Crystal record: Rb3KSe2 (P-4m2)

Rb3KSe2 was derived from Rb3KS2 (P-4m2) by replacing S by Se.

Method
VASP relaxed the cell in HSE06, with PBE PAW potentials (K_sv, Se, Rb_sv), a 450 eV cutoff, Gaussian smearing of 0.02 eV, 25% exact exchange screened at 0.2 1/Å. That geometry also served for MS2 (GPAW). A copy was also relaxed with r2SCAN (VASP) and the machine-learned potential PET-MAD-S 1.6.

Computing times, on virtual CPUs of a shared Intel Xeon server
Method | k-points | One run
HSE06 (VASP) | 5×5×3 | not given
r2SCAN (VASP) | 5×5×3 | not given
MS2 (GPAW) | 5×5×3 | 94 s on 2 CPUs
TASK (VASP) | 5×5×3 | not given
HSEsol (VASP) | 3×3×2 | not given
PET-MAD-S 1.6 | n/a | under 1 s on 1 CPU
One run is the wall time to compute the 6-atom cell from scratch, at fixed geometry with those k-points, plus any analysis of its bands, orbitals and charges, which differs between methods.

Properties
Property | Method and value
Band gap (eV) | HSE06 gives 2.68, r2SCAN gives 2.20, MS2 gives 2.23
Formation energy (eV/atom) | HSE06 gives −1.165, r2SCAN gives −1.267, PET-MAD-S 1.6 gives −1.273
Volume per atom (Å³) | HSE06 gives 42.35, r2SCAN gives 42.15, PET-MAD-S 1.6 gives 41.87
Bulk modulus (GPa) | PET-MAD-S 1.6 gives 15
Harmonic-mean electron mass (m_e) | r2SCAN gives 0.334
Harmonic-mean hole mass (m_e) | r2SCAN gives 2.66
Shear modulus (GPa) | PET-MAD-S 1.6 gives 7
Debye temperature from elasticity (K) | PET-MAD-S 1.6 gives 144
Highest TO phonon at Γ (cm⁻¹) | PET-MAD-S 1.6 gives 119

In HSE06 the gap is indirect; the conduction edge is mainly Se s and Rb s. TASK in the program VASP disagrees on the band gap, giving 4.40 eV.

Stability
At 0 K, PBEsol in the program Quantum ESPRESSO finds no imaginary vibration at the zone centre.

Structure
The crystal is tetragonal, P-4m2 (No. 115), with a = 5.643 Å, c = 7.980 Å. Its sites are Se 2g (0, 1/2, 0.255); K 1d (0, 0, 1/2); Rb 1a (0, 0, 0), 1b (1/2, 1/2, 0), 1c (1/2, 1/2, 1/2).